Relaxed structures from a DFT study of Cl on N's site in Si2ON2 (Cmc21)

They can include metastable forms and reference structures, such as a clean host or a free molecule. Learned potentials proposed many of the starting structures, and made any amorphous part.

A periodic cell (ClN31O16Si32, charge +2), relaxed in r2SCAN:
80
Lattice="8.8846 -5.5009 0 -8.8846 -5.5009 0 0 -5.5009 -9.712" pbc="T T T"
Si -2.819 -12.934 -9.695
Si -1.569 -10.178 -9.711
Si 7.327 -10.19 -9.7
Si -2.867 -7.438 -9.704
O -0.002 -9.795 -9.482
O 0.021 -15.377 -9.415
O -4.392 -12.587 -9.443
O 4.441 -12.612 -9.419
N 2.527 -14.391 -9.039
N -6.931 -11.698 -9.023
N 1.955 -11.639 -8.999
N 2.493 -8.883 -8.958
N -2.458 -14.442 -8.939
N -1.894 -11.692 -8.945
N 6.913 -11.687 -8.943
N -2.501 -8.947 -8.938
Si -5.783 -8.805 -7.469
Si 1.431 -6.741 -7.523
Si -1.533 -11.856 -7.272
Si 1.583 -11.774 -7.322
Si -2.82 -9.126 -7.267
Si 2.938 -9.108 -7.299
Si 6.069 -9.092 -7.272
Si -1.653 -6.373 -7.278
O -0.09 -6.89 -7.121
O 0.049 -12.194 -7.03
O -4.432 -9.502 -7.033
O 4.491 -9.439 -7.038
Cl -7.437 -10.095 -6.676
N 2.616 -12.972 -6.574
N 1.94 -10.282 -6.552
N 2.516 -7.571 -6.558
N -2.463 -13.09 -6.512
N -1.908 -10.349 -6.51
N 7.002 -10.346 -6.503
N -2.572 -7.597 -6.51
Si 1.572 -10.152 -4.871
Si -5.981 -7.377 -4.859
Si 2.862 -7.396 -4.868
Si 5.994 -7.418 -4.85
Si -1.557 -10.202 -4.83
Si -2.866 -7.46 -4.819
Si -1.656 -4.683 -4.801
O 4.42 -7.019 -4.66
O 0.009 -9.843 -4.599
O -4.427 -7.111 -4.543
Si 1.434 -4.602 -4.511
O -0.111 -4.262 -4.394
N -1.932 -11.713 -4.084
N 1.944 -11.671 -4.129
N -2.492 -8.967 -4.084
N 6.273 -8.951 -4.098
N -6.366 -8.903 -4.101
N 2.51 -8.908 -4.127
N -1.937 -6.214 -4.084
N 1.887 -6.173 -4.11
Si 2.873 -9.075 -2.454
Si -7.312 -6.326 -2.451
Si -2.829 -9.108 -2.406
Si 7.33 -6.362 -2.414
Si -1.58 -6.343 -2.404
Si 1.554 -6.331 -2.409
Si -2.902 -3.592 -2.406
Si 2.938 -3.558 -2.417
O 0.021 -12.209 -2.179
O -4.407 -9.444 -2.158
O 4.417 -9.421 -2.132
O -0.001 -6.649 -2.143
N -1.899 -10.344 -1.659
N 1.917 -10.301 -1.708
N -2.479 -7.596 -1.656
N 6.379 -7.585 -1.659
N -6.321 -7.54 -1.709
N 2.53 -7.54 -1.724
N -1.963 -4.832 -1.665
N 1.937 -4.784 -1.713
Si 2.883 -7.355 -0.075
Si 2.951 -1.91 -0.053
Si -7.313 -4.66 -0.045
Si 1.557 -4.623 -0.029

A periodic cell (ClN31O16Si32), relaxed in r2SCAN:
80
Lattice="8.8846 -5.5009 0 -8.8846 -5.5009 0 0 -5.5009 -9.712" pbc="T T T"
Si -2.928 -12.884 -9.697
Si 1.575 -10.26 -9.691
Si -7.301 -10.246 -9.677
Si 7.314 -10.108 -9.693
Si 2.8 -7.486 -9.669
O 4.417 -12.556 -9.623
O 0.021 -15.333 -9.458
O -4.511 -12.653 -9.459
O 0.013 -9.935 -9.442
N -6.302 -8.998 -8.998
N -2.361 -8.819 -8.976
N -2.487 -14.365 -8.929
N 1.917 -11.786 -8.942
N -6.949 -11.714 -8.862
N -2.049 -11.611 -8.945
N 6.876 -11.594 -8.924
N 2.461 -9.008 -8.924
Si -5.674 -8.92 -7.43
Si 1.493 -11.951 -7.283
Si -1.666 -11.767 -7.279
Si 2.805 -9.157 -7.252
Si 5.959 -9.014 -7.269
Si -2.644 -8.845 -7.299
O -4.201 -8.348 -7.273
Si -1.547 -6.188 -7.264
O -0.101 -12.137 -7.054
O 0.019 -6.42 -7.121
Si 1.613 -6.279 -7.116
O 4.4 -9.392 -7.038
Cl -4.939 -10.79 -6.893
N -2.606 -12.988 -6.513
N 1.956 -10.471 -6.511
N -1.994 -10.235 -6.526
N 6.886 -10.226 -6.497
N -6.589 -7.796 -6.504
N 2.365 -7.697 -6.446
N -2.14 -7.505 -6.382
Si 1.509 -4.862 -4.952
Si -6.061 -7.574 -4.862
Si 1.561 -10.307 -4.843
Si -1.6 -10.127 -4.846
Si 2.803 -7.564 -4.795
Si -2.851 -7.382 -4.837
Si 5.952 -7.385 -4.826
O -4.476 -7.183 -4.756
Si -1.621 -4.625 -4.829
O -0.004 -9.925 -4.621
O -0.026 -4.396 -4.64
O 4.367 -7.187 -4.54
N 1.921 -11.822 -4.088
N -2.033 -11.618 -4.093
N -6.394 -9.106 -4.135
N 2.495 -9.09 -4.072
N -2.48 -8.88 -4.062
N 6.397 -8.865 -4.069
N 1.869 -6.322 -4.074
N -2.063 -6.093 -4.036
Si 2.853 -9.181 -2.401
Si -2.897 -9.044 -2.406
Si -7.338 -6.421 -2.413
Si 1.501 -6.411 -2.415
Si -1.64 -6.285 -2.396
Si 7.28 -6.274 -2.432
Si 2.832 -3.686 -2.435
Si -2.879 -3.528 -2.406
O -0.044 -12.146 -2.204
O -4.461 -9.423 -2.187
O -0.08 -6.667 -2.159
O 4.443 -9.398 -2.149
N -1.941 -10.264 -1.654
N 2.397 -7.678 -1.683
N -2.574 -7.523 -1.654
N 6.371 -7.511 -1.681
N -1.947 -4.762 -1.655
N 1.97 -10.438 -1.634
N -6.473 -7.685 -1.641
N 1.95 -4.931 -1.646
Si 2.859 -7.46 -0.057
Si -1.566 -4.639 0.001
Si -2.874 -1.844 -0.017

A periodic cell (ClN31O16Si32, charge -2), relaxed in r2SCAN:
80
Lattice="8.8846 -5.5009 0 -8.8846 -5.5009 0 0 -5.5009 -9.712" pbc="T T T"
Si -2.872 -12.96 -9.703
Si 2.896 -12.924 -9.667
Si -1.564 -10.209 -9.697
Si 1.59 -10.158 -9.696
Si -7.293 -10.143 -9.624
Si 2.818 -7.364 -9.628
O -4.447 -12.608 -9.472
O 4.483 -12.574 -9.495
O 0.003 -9.872 -9.448
N -2.488 -14.479 -8.967
N 6.951 -11.705 -8.972
N -2.51 -8.97 -8.957
N 2.566 -14.416 -8.906
N -1.932 -11.722 -8.943
N 1.99 -11.648 -8.926
N 2.478 -8.905 -8.918
N -6.969 -11.633 -8.781
Cl 0.239 -14.634 -7.363
Si -1.544 -11.837 -7.27
Si -2.946 -9.129 -7.283
Si 6.066 -9.145 -7.283
Si 2.901 -9.049 -7.258
Si -1.632 -6.431 -7.289
Si 1.631 -11.752 -7.245
O 4.477 -9.387 -7.077
Si -6.107 -9.045 -7.1
O -0.129 -7.005 -7.114
O 0.038 -11.914 -6.981
O -4.493 -9.468 -7.049
Si 1.401 -6.363 -7.038
N -2.403 -13.137 -6.532
N 2.62 -12.905 -6.498
N -2.008 -10.353 -6.518
N 1.984 -10.255 -6.479
N -2.618 -7.62 -6.527
N 2.542 -7.584 -6.479
N -2.061 -4.965 -6.481
Si 1.689 -4.77 -5.269
Si -1.588 -10.187 -4.862
Si 6.121 -7.508 -4.862
Si -1.473 -4.774 -4.874
Si 1.574 -10.13 -4.82
Si -6.032 -7.39 -4.799
Si -2.915 -7.447 -4.843
Si 2.946 -7.441 -4.825
O 0.104 -4.531 -4.688
O -0.02 -9.816 -4.626
O 4.548 -7.263 -4.616
O -4.449 -7.065 -4.495
N -1.906 -11.718 -4.116
N -2.545 -8.974 -4.1
N 6.543 -8.992 -4.093
N -6.464 -8.886 -4.107
N -1.918 -6.256 -4.093
N 2.177 -6.114 -4.103
N 1.947 -11.624 -4.048
N 2.486 -8.911 -4.032
Si 1.666 -6.287 -2.479
Si 2.781 -3.527 -2.455
Si -2.937 -9.097 -2.431
Si 2.921 -9.065 -2.375
Si -1.509 -6.391 -2.434
Si -7.287 -6.266 -2.372
Si 7.309 -6.336 -2.437
Si -2.784 -3.628 -2.444
O 0.08 -6.674 -2.272
O 0.004 -12.023 -2.172
O 4.515 -9.377 -2.241
O -4.514 -9.306 -2.183
N -2.113 -10.392 -1.685
N -2.448 -7.616 -1.658
N 6.472 -7.632 -1.674
N -1.91 -4.886 -1.661
N 1.938 -4.797 -1.652
N 2.102 -10.332 -1.578
N -6.465 -7.551 -1.595
N 2.544 -7.542 -1.642
O -0.004 -9.896 -0.204
Si 7.307 -4.706 -0.054
Si -2.845 -1.952 -0.016

A periodic cell (ClN31O16Si32, charge -4), relaxed in r2SCAN:
80
Lattice="8.8846 -5.5009 0 -8.8846 -5.5009 0 0 -5.5009 -9.712" pbc="T T T"
Si -2.869 -12.958 -9.683
Si 2.869 -12.988 -9.664
Si -7.262 -10.222 -9.71
Si -1.563 -10.192 -9.688
Si 1.606 -10.19 -9.673
Si -2.861 -7.438 -9.709
Si 2.823 -7.42 -9.698
O -4.44 -12.63 -9.461
O 4.459 -12.592 -9.51
O 0.01 -9.873 -9.462
N 1.8 -6.281 -9.064
N 2.555 -14.489 -8.992
N 6.91 -11.679 -8.955
N -2.463 -14.468 -8.949
N -1.925 -11.712 -8.935
N 1.962 -11.7 -8.934
N -2.498 -8.952 -8.946
N 2.53 -8.95 -8.941
Si -1.528 -11.81 -7.256
Si -2.971 -9.12 -7.271
Si 6.089 -9.127 -7.26
Si 2.907 -8.978 -7.26
Si -1.564 -6.418 -7.279
Cl 0.193 -14.476 -7.214
Si 1.673 -11.797 -7.235
O -0.047 -6.896 -7.219
O -4.493 -9.478 -7.058
Si -6.235 -9.411 -7.13
O 4.495 -9.33 -7.06
Si 1.521 -6.064 -7.134
O 0.051 -11.786 -6.965
N -2.4 -13.104 -6.518
N 2.608 -12.999 -6.542
N -2.016 -10.337 -6.503
N 2.049 -10.253 -6.504
N -2.559 -7.617 -6.518
N 2.564 -7.486 -6.519
N -2.037 -4.95 -6.452
Si 1.566 -4.737 -5.12
Si -1.555 -10.184 -4.864
Si 1.622 -10.148 -4.856
Si -6.04 -7.474 -4.869
Si 6.076 -7.466 -4.857
Si 2.905 -7.376 -4.857
Si -2.906 -7.456 -4.847
Si -1.513 -4.745 -4.818
O 0.019 -9.835 -4.639
O 4.519 -7.148 -4.611
O -4.452 -7.148 -4.519
O 0 -4.454 -4.378
N -1.893 -11.711 -4.106
N 1.973 -11.658 -4.109
N -2.486 -8.964 -4.085
N 6.428 -8.971 -4.093
N 2.518 -8.9 -4.086
N -1.965 -6.246 -4.064
N -6.493 -8.888 -4.043
N 2.122 -6.134 -4.025
Si 2.826 -3.567 -2.45
Si -2.897 -9.108 -2.426
Si 2.887 -9.052 -2.416
Si -1.537 -6.371 -2.415
Si -7.249 -6.321 -2.434
Si 1.639 -6.297 -2.431
Si 7.346 -6.346 -2.431
Si -2.828 -3.603 -2.428
O 0.038 -12.12 -2.206
O -4.465 -9.405 -2.197
O 4.48 -9.364 -2.197
O 0.042 -6.659 -2.195
N -2.027 -10.379 -1.683
N 2.036 -10.332 -1.698
N -6.348 -7.567 -1.672
N 6.46 -7.61 -1.663
N -2.464 -7.614 -1.644
N 2.511 -7.562 -1.644
N -1.946 -4.865 -1.648
N 1.956 -4.809 -1.623
O 0.011 -9.881 -0.107
Si 7.332 -4.702 -0.029

A periodic cell (ClN31O16Si32, charge -3, atomic moments summing to 0.5 μB), relaxed in r2SCAN:
80
Lattice="8.8846 -5.5009 0 -8.8846 -5.5009 0 0 -5.5009 -9.712" pbc="T T T"
Si -2.876 -12.959 -9.687
Si 2.886 -12.956 -9.67
Si -7.272 -10.174 -9.69
Si -1.565 -10.202 -9.689
Si 1.596 -10.178 -9.68
Si 2.811 -7.389 -9.656
O -4.45 -12.625 -9.462
O 4.474 -12.582 -9.504
O 0.005 -9.881 -9.448
N -2.47 -14.472 -8.951
N 2.556 -14.451 -8.955
N 6.937 -11.689 -8.96
N -7.023 -11.689 -8.921
N -1.935 -11.717 -8.935
N 1.979 -11.678 -8.93
N -2.497 -8.959 -8.949
N 2.495 -8.926 -8.927
Cl 0.227 -14.598 -7.288
Si -1.537 -11.825 -7.261
Si -2.946 -9.119 -7.274
Si 6.073 -9.137 -7.267
Si 2.898 -9.014 -7.258
Si -1.59 -6.421 -7.28
Si 1.654 -11.784 -7.242
O -0.075 -6.934 -7.167
O 4.481 -9.358 -7.068
Si -6.168 -9.231 -7.112
Si 1.47 -6.201 -7.078
O 0.044 -11.872 -6.978
O -4.479 -9.45 -7.048
N -2.396 -13.125 -6.52
N 2.601 -12.978 -6.526
N -2.006 -10.347 -6.508
N 2.018 -10.263 -6.492
N -2.569 -7.618 -6.516
N 2.554 -7.532 -6.5
N -2.048 -4.955 -6.461
Si 1.623 -4.749 -5.176
Si -1.57 -10.185 -4.859
Si 6.097 -7.486 -4.856
Si 1.599 -10.142 -4.84
Si -2.911 -7.454 -4.843
Si -6.038 -7.441 -4.839
Si 2.927 -7.406 -4.841
Si -1.504 -4.762 -4.834
O 0.002 -9.826 -4.63
O 4.534 -7.194 -4.612
O -4.454 -7.109 -4.52
O 0.043 -4.503 -4.504
N -1.897 -11.715 -4.109
N 1.958 -11.647 -4.085
N -2.519 -8.972 -4.089
N 6.474 -8.982 -4.089
N -6.479 -8.883 -4.059
N 2.51 -8.91 -4.066
N -1.954 -6.252 -4.07
N 2.148 -6.127 -4.057
Si 1.646 -6.291 -2.452
Si -2.92 -9.101 -2.424
Si 2.909 -9.056 -2.401
Si -1.527 -6.383 -2.419
Si -7.272 -6.296 -2.411
Si 7.325 -6.34 -2.432
Si -2.805 -3.614 -2.43
Si 2.8 -3.545 -2.439
O 0.019 -12.069 -2.184
O -4.492 -9.354 -2.177
O 4.499 -9.369 -2.207
O 0.057 -6.671 -2.228
N -2.073 -10.386 -1.681
N 2.071 -10.333 -1.653
N 6.468 -7.619 -1.664
N -1.928 -4.876 -1.651
N -6.418 -7.555 -1.625
N -2.459 -7.616 -1.644
N 2.527 -7.552 -1.648
N 1.943 -4.804 -1.632
O 0.004 -9.873 -0.159
Si 7.32 -4.7 -0.042
Si -2.849 -1.942 -0.002

A periodic cell (ClN31O16Si32, charge -1, atomic moments summing to 0.5 μB), relaxed in r2SCAN:
80
Lattice="8.8846 -5.5009 0 -8.8846 -5.5009 0 0 -5.5009 -9.712" pbc="T T T"
Si -2.867 -12.969 -9.698
Si 2.911 -12.89 -9.699
Si -1.579 -10.212 -9.693
Si -7.28 -10.136 -9.685
Si 1.566 -10.144 -9.703
Si 2.834 -7.371 -9.653
O -4.443 -12.622 -9.468
O 4.49 -12.541 -9.492
O -0.016 -9.853 -9.439
N -2.47 -14.482 -8.951
N 2.573 -14.401 -8.973
N 6.982 -11.72 -8.958
N -2.539 -8.979 -8.953
N -1.934 -11.729 -8.942
N 1.976 -11.643 -8.947
N 2.463 -8.892 -8.93
N -6.933 -11.604 -8.808
Cl 0.356 -14.665 -7.28
Si -1.558 -11.834 -7.269
Si 1.614 -11.733 -7.268
Si -2.962 -9.13 -7.279
Si 6.052 -9.135 -7.277
Si 2.891 -9.032 -7.272
Si -1.611 -6.412 -7.272
Si -6.121 -9.002 -7.219
O 4.463 -9.373 -7.072
Si 1.499 -6.308 -7.087
O 0.029 -11.924 -6.988
O -4.53 -9.444 -7.032
O -0.062 -6.836 -7.026
N -2.396 -13.14 -6.524
N 2.597 -12.916 -6.529
N -2.035 -10.36 -6.512
N 1.979 -10.245 -6.496
N -2.579 -7.625 -6.525
N 2.56 -7.549 -6.483
N -2.039 -4.937 -6.484
Si 1.672 -4.78 -5.078
Si -1.59 -10.194 -4.861
Si 6.124 -7.503 -4.854
Si -1.512 -4.782 -4.853
Si 1.567 -10.137 -4.837
Si -2.909 -7.463 -4.841
Si -6.031 -7.395 -4.837
Si 2.958 -7.449 -4.82
O -0.02 -9.82 -4.639
O 4.551 -7.24 -4.599
O 0.077 -4.597 -4.631
O -4.457 -7.106 -4.522
N -1.896 -11.722 -4.11
N 1.938 -11.647 -4.08
N -2.54 -8.982 -4.096
N 6.534 -8.989 -4.083
N -6.465 -8.912 -4.141
N 2.496 -8.926 -4.055
N -1.952 -6.259 -4.078
N 2.149 -6.156 -4.07
Si 2.788 -3.549 -2.457
Si -2.932 -9.111 -2.43
Si 2.929 -9.067 -2.398
Si -1.535 -6.4 -2.421
Si -7.294 -6.28 -2.402
Si 1.629 -6.31 -2.448
Si 7.311 -6.343 -2.43
Si -2.787 -3.627 -2.431
O 0.053 -6.7 -2.251
O 0.008 -12.048 -2.163
O 4.513 -9.388 -2.234
O -4.516 -9.349 -2.209
N -2.093 -10.394 -1.675
N -2.468 -7.63 -1.653
N 6.468 -7.632 -1.663
N 2.547 -7.547 -1.66
N -1.918 -4.891 -1.655
N 1.911 -4.797 -1.663
N 2.084 -10.335 -1.624
N -6.445 -7.553 -1.628
O 0.003 -9.88 -0.129
Si 7.311 -4.713 -0.045
Si -2.841 -1.951 -0.005

A periodic cell (ClN31O16Si32, charge +1, atomic moments summing to 0.5 μB), relaxed in r2SCAN:
80
Lattice="8.8846 -5.5009 0 -8.8846 -5.5009 0 0 -5.5009 -9.712" pbc="T T T"
Si -2.907 -12.885 -9.689
Si -1.559 -10.137 -9.708
Si 7.349 -10.096 -9.69
Si -2.832 -7.334 -9.685
O 4.447 -12.573 -9.504
O 0.052 -15.301 -9.444
O -4.494 -12.638 -9.427
O 0.025 -9.926 -9.449
N 1.91 -11.802 -8.974
N -6.272 -9.014 -9.036
N 2.508 -9.046 -8.971
N -2.332 -8.813 -8.951
N 1.865 -6.316 -9.038
N -2.469 -14.37 -8.918
N -2.043 -11.606 -8.938
N 6.976 -11.594 -8.893
Si -5.718 -8.866 -7.456
Si 1.622 -6.567 -7.396
Si 1.469 -11.953 -7.313
Si -1.672 -11.788 -7.273
Si 2.846 -9.252 -7.298
Si 5.981 -9.02 -7.256
Si -2.596 -8.881 -7.281
Si -1.469 -6.139 -7.225
O -0.11 -12.182 -7.069
O -4.189 -8.652 -7.139
O 4.427 -9.446 -7.046
O 0.164 -6.132 -6.972
Cl -5.508 -10.824 -6.759
N 2.324 -13.244 -6.526
N -2.633 -12.989 -6.508
N 1.942 -10.491 -6.539
N -1.996 -10.272 -6.506
N 6.925 -10.201 -6.451
N 2.317 -7.805 -6.505
N -2.091 -7.495 -6.417
Si 1.556 -10.3 -4.867
Si -6.017 -7.527 -4.878
Si -1.604 -10.152 -4.83
Si 2.738 -7.533 -4.83
Si -2.813 -7.377 -4.848
Si 5.894 -7.368 -4.825
O -4.434 -7.147 -4.814
Si 1.415 -4.681 -4.761
Si -1.662 -4.584 -4.763
O -0.008 -9.943 -4.631
O 4.297 -7.116 -4.622
O -0.109 -4.262 -4.383
N 1.946 -11.797 -4.109
N -2.061 -11.629 -4.072
N 2.473 -9.057 -4.101
N -6.348 -9.032 -4.097
N -2.465 -8.876 -4.066
N 6.283 -8.853 -4.054
N 1.791 -6.276 -4.127
N -2.041 -6.096 -4.032
Si 2.849 -9.165 -2.433
Si -2.863 -9.048 -2.401
Si -7.329 -6.424 -2.443
Si 1.495 -6.402 -2.438
Si -1.633 -6.28 -2.385
Si 7.29 -6.29 -2.421
Si 2.891 -3.68 -2.43
Si -2.91 -3.517 -2.376
O -0.03 -12.185 -2.225
O -4.419 -9.457 -2.161
O 4.42 -9.406 -2.116
O -0.074 -6.667 -2.129
N 1.949 -10.42 -1.682
N -6.409 -7.673 -1.693
N 2.443 -7.645 -1.718
N 1.958 -4.918 -1.682
N -1.898 -10.266 -1.648
N -2.566 -7.524 -1.646
N 6.358 -7.501 -1.647
N -1.956 -4.754 -1.648
Si 2.89 -7.453 -0.083
Si 1.574 -4.777 -0.017
Si -7.3 -4.738 -0.024
Si 2.862 -2.043 -0.042

A periodic cell (ClN31O16Si32, charge +2), relaxed in r2SCAN:
80
Lattice="8.8846 -5.5009 0 -8.8846 -5.5009 0 0 -5.5009 -9.712" pbc="T T T"
Si 1.505 -10.091 -9.708
O 4.467 -12.576 -9.452
O -0.056 -9.8 -9.48
O 0.042 -15.41 -9.428
O -4.342 -12.716 -9.44
N -2.4 -14.504 -8.959
N 2.519 -14.35 -9.012
N -6.86 -11.666 -9.034
N -1.884 -11.74 -8.959
N 6.959 -11.749 -8.973
N 2.003 -11.568 -8.963
N -2.554 -8.996 -8.955
N 2.273 -8.702 -8.813
Si 1.474 -7.193 -7.79
Si -5.842 -8.845 -7.414
Si -1.528 -11.897 -7.284
Si 1.604 -11.773 -7.294
Si -2.849 -9.162 -7.274
Si 6.134 -9.167 -7.298
O -0.017 -7.031 -7.256
Si -1.57 -6.456 -7.315
Si 2.995 -9.138 -7.212
O 4.538 -9.535 -7.138
O 0.062 -12.191 -7.046
O -4.455 -9.506 -7.011
Cl -7.43 -10.13 -6.674
N 2.632 -12.959 -6.554
N -2.438 -13.158 -6.531
N -1.933 -10.398 -6.527
N 1.962 -10.292 -6.512
N -2.526 -7.642 -6.524
N 2.56 -7.601 -6.541
N -1.815 -4.92 -6.528
Si -1.56 -10.247 -4.851
Si 6.011 -7.474 -4.868
Si 2.867 -7.373 -4.864
Si 1.575 -10.14 -4.84
Si -2.841 -7.496 -4.837
Si -5.957 -7.363 -4.847
Si -1.614 -4.734 -4.819
O 4.446 -7.059 -4.666
O 0.001 -9.864 -4.615
O -4.394 -7.112 -4.552
Si 1.462 -4.587 -4.57
O -0.091 -4.287 -4.379
N -1.901 -11.77 -4.108
N 1.978 -11.65 -4.107
N -2.5 -9.015 -4.105
N 6.281 -9.015 -4.126
N -6.358 -8.885 -4.093
N 2.487 -8.878 -4.105
N -1.892 -6.266 -4.101
N 1.94 -6.132 -4.082
Si -2.812 -9.152 -2.425
Si 2.868 -9.043 -2.438
Si -1.555 -6.377 -2.419
Si 7.355 -6.409 -2.435
Si -7.29 -6.307 -2.439
Si 1.583 -6.29 -2.392
Si -2.901 -3.63 -2.432
Si 2.955 -3.552 -2.421
O -4.395 -9.456 -2.152
O -8.833 -6.728 -2.177
O 4.414 -9.411 -2.146
O 0.028 -6.617 -2.132
N -1.885 -10.393 -1.684
N 1.93 -10.282 -1.695
N -2.43 -7.648 -1.672
N 6.41 -7.635 -1.68
N -6.273 -7.523 -1.72
N 2.538 -7.511 -1.696
N -1.992 -4.882 -1.677
N 1.956 -4.742 -1.656
Si -5.882 -7.34 -0.091
Si -2.758 -7.506 0
Si 2.902 -7.323 -0.049
Si 7.366 -4.753 -0.015
Si -1.616 -4.717 -0.012
Si -7.282 -4.641 -0.024
Si -2.861 -1.971 -0.016

A periodic cell (ClN31O16Si32), relaxed in r2SCAN:
80
Lattice="8.8846 -5.5009 0 -8.8846 -5.5009 0 0 -5.5009 -9.712" pbc="T T T"
Si -2.859 -12.983 -9.69
Si -1.606 -10.213 -9.682
Si -2.84 -7.451 -9.701
Si 2.855 -7.375 -9.681
O -4.433 -12.641 -9.459
O 4.496 -12.496 -9.49
O -0.043 -9.831 -9.433
N 2.597 -14.372 -9.076
N 1.958 -11.628 -8.976
N -2.45 -14.491 -8.937
N -1.94 -11.734 -8.935
N -2.594 -8.994 -8.938
N 2.453 -8.88 -8.945
N -1.866 -6.242 -8.939
N -6.885 -11.581 -8.832
Si -6.107 -8.871 -7.388
Si -1.58 -11.838 -7.263
Si 1.591 -11.7 -7.296
Si -3 -9.138 -7.263
Si 6.051 -9.139 -7.27
Si 2.899 -9.028 -7.289
Si -1.567 -6.406 -7.253
Cl 0.556 -14.66 -7.187
O 4.464 -9.395 -7.077
Si 1.604 -6.276 -7.114
O 0.016 -11.929 -6.993
O -4.619 -9.437 -7.002
O 0.019 -6.69 -6.958
N 2.613 -12.887 -6.567
N -2.401 -13.149 -6.509
N -2.089 -10.376 -6.498
N 1.966 -10.229 -6.518
N -2.55 -7.635 -6.519
N 2.596 -7.536 -6.49
N -1.991 -4.916 -6.486
Si -1.599 -10.207 -4.852
Si 1.559 -10.147 -4.855
Si -6.024 -7.403 -4.866
Si 1.621 -4.825 -4.934
Si -2.898 -7.479 -4.83
Si 2.961 -7.463 -4.816
Si 6.11 -7.5 -4.84
Si -1.549 -4.782 -4.829
O -0.026 -9.829 -4.661
O 4.54 -7.206 -4.577
O 0.041 -4.592 -4.577
O -4.457 -7.133 -4.548
N -6.444 -8.947 -4.182
N -1.893 -11.732 -4.096
N 1.925 -11.673 -4.115
N -2.536 -8.991 -4.084
N 6.496 -8.993 -4.072
N 2.508 -8.949 -4.078
N -1.967 -6.263 -4.066
N 2.089 -6.215 -4.047
Si 2.804 -3.566 -2.469
Si -2.925 -9.13 -2.418
Si 2.924 -9.073 -2.419
Si -1.562 -6.405 -2.404
Si 7.317 -6.358 -2.418
Si -7.298 -6.301 -2.434
Si 1.588 -6.328 -2.422
Si -2.806 -3.629 -2.414
O 0.015 -12.08 -2.159
O -4.511 -9.395 -2.216
O 4.496 -9.393 -2.211
O 0.023 -6.716 -2.212
N -2.064 -10.4 -1.658
N 2.052 -10.338 -1.669
N -6.42 -7.559 -1.66
N 2.553 -7.542 -1.692
N 1.883 -4.791 -1.682
N -2.486 -7.643 -1.646
N 6.465 -7.638 -1.646
N -1.939 -4.895 -1.645
O 0.018 -9.872 -0.045
Si 2.928 -7.333 -0.046
Si 7.325 -4.726 -0.026
Si -7.269 -4.639 -0.025
Si 1.535 -4.619 -0.006

A periodic cell (ClN31O16Si32), relaxed in r2SCAN:
80
Lattice="8.8846 -5.5009 0 -8.8846 -5.5009 0 0 -5.5009 -9.712" pbc="T T T"
Si -2.824 -12.981 -9.685
Si 7.361 -10.21 -9.704
Si -2.794 -7.44 -9.688
O 0.046 -15.33 -9.543
O -4.397 -12.645 -9.473
O 4.513 -12.586 -9.525
O 0.014 -9.875 -9.523
N 2.551 -14.421 -9.077
N -6.894 -11.651 -9.116
N 2.02 -11.649 -9.039
N 2.506 -8.897 -9.033
N -2.435 -14.484 -8.914
N -1.914 -11.723 -8.948
N -2.454 -8.961 -8.946
N -1.856 -6.213 -8.914
Si 1.677 -11.8 -7.365
Si -5.961 -9.189 -7.4
Si 2.893 -8.999 -7.36
Si 1.78 -6.12 -7.404
Si -1.513 -11.862 -7.285
Si -2.798 -9.121 -7.278
Si 6.042 -9.117 -7.247
Si -1.465 -6.329 -7.235
O 0.089 -12.072 -7.121
O -4.381 -9.442 -7.055
O 4.45 -9.349 -7.08
O 0.169 -6.382 -7.055
N 2.657 -13.057 -6.663
N 1.993 -10.267 -6.608
N 2.578 -7.454 -6.624
N -2.424 -13.109 -6.508
N -1.91 -10.375 -6.516
N -2.333 -7.639 -6.504
Cl -8.462 -9.117 -6.35
N -2.04 -4.905 -6.418
Si -5.978 -7.438 -4.967
Si -1.51 -10.23 -4.854
Si 1.637 -10.136 -4.936
Si -2.826 -7.522 -4.856
Si 5.998 -7.417 -4.854
Si 2.872 -7.312 -4.938
O -4.408 -7.268 -4.656
O 4.442 -6.968 -4.656
Si -1.728 -4.731 -4.724
O 0.06 -9.876 -4.643
Si 1.237 -4.51 -4.638
N 2.04 -11.652 -4.206
N 2.53 -8.849 -4.195
N 1.859 -6.092 -4.215
N -1.893 -11.736 -4.096
N -2.427 -9.005 -4.084
N -6.466 -8.896 -4.143
N 6.238 -8.943 -4.082
N -2.045 -6.26 -4.037
O -0.248 -4.48 -3.991
Si 2.878 -9.014 -2.516
Si -7.248 -6.306 -2.533
Si 1.548 -6.293 -2.492
Si 2.907 -3.558 -2.489
Si -2.83 -9.145 -2.425
Si -1.587 -6.381 -2.396
Si 7.373 -6.379 -2.429
Si -2.89 -3.593 -2.386
O 0.077 -12.175 -2.256
O -4.422 -9.449 -2.261
O 0.001 -6.679 -2.181
O 4.417 -9.363 -2.142
N 1.933 -10.267 -1.815
N -6.293 -7.526 -1.769
N 2.535 -7.501 -1.764
N 1.937 -4.777 -1.75
N -1.931 -10.391 -1.653
N -2.454 -7.657 -1.636
N 6.48 -7.617 -1.643
N -2.009 -4.879 -1.65
Si 2.938 -7.39 -0.08
Si -7.274 -4.639 -0.137
Si 1.592 -4.65 -0.066
Si 2.918 -1.908 -0.089
Si -1.563 -4.713 -0.003
